Computed properties of CaLaRuNi (Amm2)

This crystal was modelled from CaLaIrNi (Amm2) by replacing Ir by Ru.

Our DFT code relaxed the cell in r2SCAN, with our DFT code's soft PAW datasets, plane waves to 500 eV, Gaussian smearing of 0.1 eV. That geometry also served for the hybrid HSE06 (our DFT code). A copy was also relaxed with PBEsol (VASP) and the machine-learned potential PET-OMat-S.

Computing times, on virtual CPUs of a shared Intel Xeon server
Method | k-points | One run
r2SCAN (our DFT code) | 10×11×11 | 3.1 min on 1 CPU
r2SCAN (VASP) | 10×11×11 | not given
PBEsol (VASP) | 10×11×11 | not given
r2SCAN+rVV10 (our DFT code) | 10×11×11 | 3.4 min on 2 CPUs
HSE06 (our DFT code) | 10×10×10 | 1.9 min on 8 CPUs
PET-OMat-S | n/a | under 1 s on 1 CPU
One run is the wall time to compute the 4-atom cell from scratch, at fixed geometry with those k-points, plus any analysis of its bands, orbitals and charges, which differs between methods.

The properties listed below are for a state with no moment on Ni. The Fermi velocity is from interpolated bands, which at times puts it 10 to 20% too low. HSE06 tends to make a metal's bands too wide and its moments too large, so a GGA is often nearer to measurement. The density of states is a broadened average over interpolated bands, and can be 20% or more from the value at the Fermi level itself.

Formation energy (eV/atom): r2SCAN gives −0.096, PBEsol gives −0.059, PET-OMat-S gives −0.108
Volume per atom (Å³): r2SCAN gives 23.33, PBEsol gives 22.30, PET-OMat-S gives 23.49
Bulk modulus (GPa): PET-OMat-S gives 48
Density of states at E_F (states/eV per atom): r2SCAN gives 0.98, HSE06 gives 0.46, PBEsol gives 1.07
Mean Fermi velocity (10⁵ m/s): r2SCAN gives 2.2, HSE06 gives 4.3, PBEsol gives 2.1

It has no band gap in r2SCAN, and the states at the Fermi level are mainly Ru d and Ni d. It has none in HSE06 either.

At 0 K, PET-OMat-S finds no imaginary vibration in a supercell of 64 atoms.

The crystal is orthorhombic (Amm2). Its primitive cell in POSCAR format:
CaLaRuNi
1.0
4.0842 0 0
0 2.1479 5.3201
0 -2.1479 5.3201
Ca Ni La Ru
1 1 1 1
Direct
0 0.9993 0.9993
0.5 0.4104 0.4104
0.5 0.7156 0.7156
0 0.3038 0.3038